Tetragonal BaYMn2O5 from first principles

The starting structure is Materials Project mp-1182186.

VASP relaxed the atoms and the lattice in PBE+U, with PBE PAW potentials (O, Mn_pv, Y_sv, Ba_sv_GW), a 520 eV cutoff, Gaussian smearing of 0.05 eV, U = 3.9 eV on Mn d and 4×4×3 k-points along the computed cell's own vectors. r2SCAN was run once at that geometry, with no U, from the same starting spins. The spins are collinear and spin–orbit coupling is left out, so no moment has an orbital part. An atom's moment is the part within a sphere round it, so the atoms' moments needn't add up to the cell's. In a test, such moments on V to Ni lay typically 0.2 to 0.4 μB from measured ordered moments. In a test, a search of spin orders like the one below ended with antiparallel spins for three in four known antiferromagnets, and with parallel ones for seven in eight ferromagnets.

Computing times, on virtual CPUs of a shared Intel Xeon server
Method | k-points | Work | Runs | Total CPU time
PBE+U (VASP) | 4×4×3 | 1 cell of 18 atoms, relaxed | 11 | 2.3 h
r2SCAN (VASP) | 4×4×3 | 1 cell of 18 atoms, fixed geometry | 1 | 30 min
A total includes any relaxation, mostly from another method's geometry, and further runs for band edges, spin states, other properties or references, whose cells and meshes can differ.

In a metal, r2SCAN tends to overstate moments. The PBE+U formation energy is against the pure elements, each relaxed by the same method but with no U on Mn. It includes the fitted corrections of Wang et al. (2021) that the Materials Project uses: −0.687 eV for each O and −1.668 eV for each Mn. In a test on known compounds, such values lay typically 0.05 eV per atom from measured enthalpies, and over 0.18 in one case of ten. It doesn't show whether the crystal is stable against other compounds.

The crystal is tetragonal (P4/nmm). Its 18-atom cell in POSCAR format:
BaYMn2O5
1.0
5.609 0 0
0 5.609 0
0 0 7.7581
O Mn Y Ba
10 4 2 2
Direct
0 0.5 0.9956
0.5 0 0.0044
0.2448 0.7448 0.6813
0.7552 0.2552 0.6813
0.7552 0.7448 0.6813
0.2448 0.2552 0.6813
0.7448 0.2448 0.3187
0.2552 0.7552 0.3187
0.7448 0.7552 0.3187
0.2552 0.2448 0.3187
0.5 0 0.2735
0 0.5 0.7265
0 0.5 0.2604
0.5 0 0.7396
0 0 0.5
0.5 0.5 0.5
0 0 0
0.5 0.5 0

Spin moments in μB, in the same order of atoms:
PBE+U: −0.02 0.02 0.01 0.01 0.01 0.01 −0.01 −0.01 −0.01 −0.01 3.98 −3.98 4.38 −4.38 0.00 0.00 0.00 0.00
r2SCAN: −0.02 0.02 −0.04 −0.04 −0.04 −0.04 0.04 0.04 0.04 0.04 3.82 −3.82 4.21 −4.21 0.00 0.00 0.00 0.00

Net spin moment of the 18-atom cell: PBE+U gives 0.00 μB, r2SCAN gives 0.00 μB
Formation energy: PBE+U gives −2.824 eV/atom
Volume: PBE+U gives 13.56 Å³ per atom

In PBE+U the state given has antiparallel spins that cancel, and no gap or one of under 0.1 eV. Its spins started with sizes of 5 μB on Mn. The crystal was first relaxed from a start with parallel spins, and two other patterns of signs were then tried at that geometry. The lower lay 50 meV per atom of Mn below the first state, so it was relaxed in its turn and is the one given. The first had parallel spins, with a net moment of 18.00 μB for this cell. An order that wasn't tried may lie lower. The relaxation kept the symmetry of the atoms and their starting spins. Any distortions of under 0.02 Å were then averaged out.

The measured lattice constant a is 5.5471 Å (Millange et al., 1999; one of 2 reports), while PBE+U gives 5.609 Å. The measured lattice constant c is 7.6498 Å (Millange et al., 1999; one of 2 reports), while PBE+U gives 7.758 Å. The measured saturation moment per atom is 0.1056 μB (quoted by Vidya et al., 2001; it includes the orbital moment). The measured ordered moment of Mn is 2.91 μB (quoted by Vidya et al., 2001; it includes the orbital moment), while PBE+U gives 4.38 μB.